Relaxed structures: In2Ga2P3As

Biaxial strain was applied to In2Ga2P3As in the (0001) plane. Positive strain is tensile. The atoms and the rest of the lattice relaxed, so that the only stress is the imposed one.

In2Ga2P3As (R3m), relaxed in RPBE (SIESTA):
{"group": "R3m", "cell": {"a": 4.157, "c": 40.947}, "sites": [["As", "3a", 0, 0, 0.1903], ["Ga", "3a", 0, 0, 0.2519], ["Ga", "3a", 0, 0, 0.7491], ["In", "3a", 0, 0, 0.0006], ["In", "3a", 0, 0, 0.4976], ["P", "3a", 0, 0, 0.4339], ["P", "3a", 0, 0, 0.69], ["P", "3a", 0, 0, 0.9367]]}

In2Ga2P3As (R3m), -3% biaxial strain in the (0001) plane, relaxed in PBEsol (VASP):
{"group": "R3m", "cell": {"a": 3.911, "c": 40.462}, "sites": [["As", "3a", 0, 0, 0.8086], ["Ga", "3a", 0, 0, 0.2511], ["Ga", "3a", 0, 0, 0.7485], ["In", "3a", 0, 0, 0.0005], ["In", "3a", 0, 0, 0.5033], ["P", "3a", 0, 0, 0.0632], ["P", "3a", 0, 0, 0.309], ["P", "3a", 0, 0, 0.5657]]}

In2Ga2P3As (R3m), -3% biaxial strain in the (0001) plane, relaxed in RPBE (SIESTA):
{"group": "R3m", "cell": {"a": 4.032, "c": 41.53}, "sites": [["As", "3a", 0, 0, 0.8089], ["Ga", "3a", 0, 0, 0.2512], ["Ga", "3a", 0, 0, 0.7484], ["In", "3a", 0, 0, 0.0001], ["In", "3a", 0, 0, 0.5031], ["P", "3a", 0, 0, 0.063], ["P", "3a", 0, 0, 0.3094], ["P", "3a", 0, 0, 0.5658]]}

In2Ga2P3As (R3m), -1.5% biaxial strain in the (0001) plane, relaxed in PBEsol (VASP):
{"group": "R3m", "cell": {"a": 3.971, "c": 40.129}, "sites": [["As", "3a", 0, 0, 0.809], ["Ga", "3a", 0, 0, 0.251], ["Ga", "3a", 0, 0, 0.7483], ["In", "3a", 0, 0, 0.0001], ["In", "3a", 0, 0, 0.5028], ["P", "3a", 0, 0, 0.0634], ["P", "3a", 0, 0, 0.3094], ["P", "3a", 0, 0, 0.566]]}

In2Ga2P3As (R3m), -1.5% biaxial strain in the (0001) plane, relaxed in RPBE (SIESTA):
{"group": "R3m", "cell": {"a": 4.095, "c": 41.233}, "sites": [["As", "3a", 0, 0, 0.1907], ["Ga", "3a", 0, 0, 0.2518], ["Ga", "3a", 0, 0, 0.7489], ["In", "3a", 0, 0, 0.0002], ["In", "3a", 0, 0, 0.4973], ["P", "3a", 0, 0, 0.434], ["P", "3a", 0, 0, 0.6903], ["P", "3a", 0, 0, 0.9368]]}

In2Ga2P3As (R3m), +1.5% biaxial strain in the (0001) plane, relaxed in PBEsol (VASP):
{"group": "R3m", "cell": {"a": 4.092, "c": 39.494}, "sites": [["As", "3a", 0, 0, 0.1902], ["Ga", "3a", 0, 0, 0.252], ["Ga", "3a", 0, 0, 0.7494], ["In", "3a", 0, 0, 0.0007], ["In", "3a", 0, 0, 0.498], ["P", "3a", 0, 0, 0.4336], ["P", "3a", 0, 0, 0.6898], ["P", "3a", 0, 0, 0.9362]]}

In2Ga2P3As (R3m), +1.5% biaxial strain in the (0001) plane, relaxed in RPBE (SIESTA):
{"group": "R3m", "cell": {"a": 4.219, "c": 40.665}, "sites": [["As", "3a", 0, 0, 0.19], ["Ga", "3a", 0, 0, 0.252], ["Ga", "3a", 0, 0, 0.7492], ["In", "3a", 0, 0, 0.0009], ["In", "3a", 0, 0, 0.498], ["P", "3a", 0, 0, 0.4338], ["P", "3a", 0, 0, 0.6896], ["P", "3a", 0, 0, 0.9365]]}

In2Ga2P3As (R3m), +3% biaxial strain in the (0001) plane, relaxed in PBEsol (VASP):
{"group": "R3m", "cell": {"a": 4.153, "c": 39.185}, "sites": [["As", "3a", 0, 0, 0.1898], ["Ga", "3a", 0, 0, 0.2522], ["Ga", "3a", 0, 0, 0.7496], ["In", "3a", 0, 0, 0.0011], ["In", "3a", 0, 0, 0.4984], ["P", "3a", 0, 0, 0.4335], ["P", "3a", 0, 0, 0.6895], ["P", "3a", 0, 0, 0.936]]}

In2Ga2P3As (R3m), +3% biaxial strain in the (0001) plane, relaxed in RPBE (SIESTA):
{"group": "R3m", "cell": {"a": 4.282, "c": 40.39}, "sites": [["As", "3a", 0, 0, 0.8104], ["Ga", "3a", 0, 0, 0.2506], ["Ga", "3a", 0, 0, 0.7479], ["In", "3a", 0, 0, 0.5016], ["In", "3a", 0, 0, 0.9988], ["P", "3a", 0, 0, 0.0637], ["P", "3a", 0, 0, 0.3106], ["P", "3a", 0, 0, 0.5664]]}

In2Ga2P3As (R3m), +3% biaxial strain in the (0001) plane, other dimensions held, relaxed in PBEsol (VASP):
{"group": "R3m", "cell": {"a": 4.153, "c": 39.815}, "sites": [["As", "3a", 0, 0, 0.19], ["Ga", "3a", 0, 0, 0.2519], ["Ga", "3a", 0, 0, 0.7493], ["In", "3a", 0, 0, 0.0009], ["In", "3a", 0, 0, 0.4982], ["P", "3a", 0, 0, 0.4337], ["P", "3a", 0, 0, 0.6897], ["P", "3a", 0, 0, 0.9362]]}

In2Ga2P3As (R3m), +3% biaxial strain in the (0001) plane, other dimensions held, relaxed in RPBE (SIESTA):
{"group": "R3m", "cell": {"a": 4.282, "c": 40.944}, "sites": [["As", "3a", 0, 0, 0.8103], ["Ga", "3a", 0, 0, 0.2508], ["Ga", "3a", 0, 0, 0.7481], ["In", "3a", 0, 0, 0.5018], ["In", "3a", 0, 0, 0.9989], ["P", "3a", 0, 0, 0.0635], ["P", "3a", 0, 0, 0.3105], ["P", "3a", 0, 0, 0.5662]]}
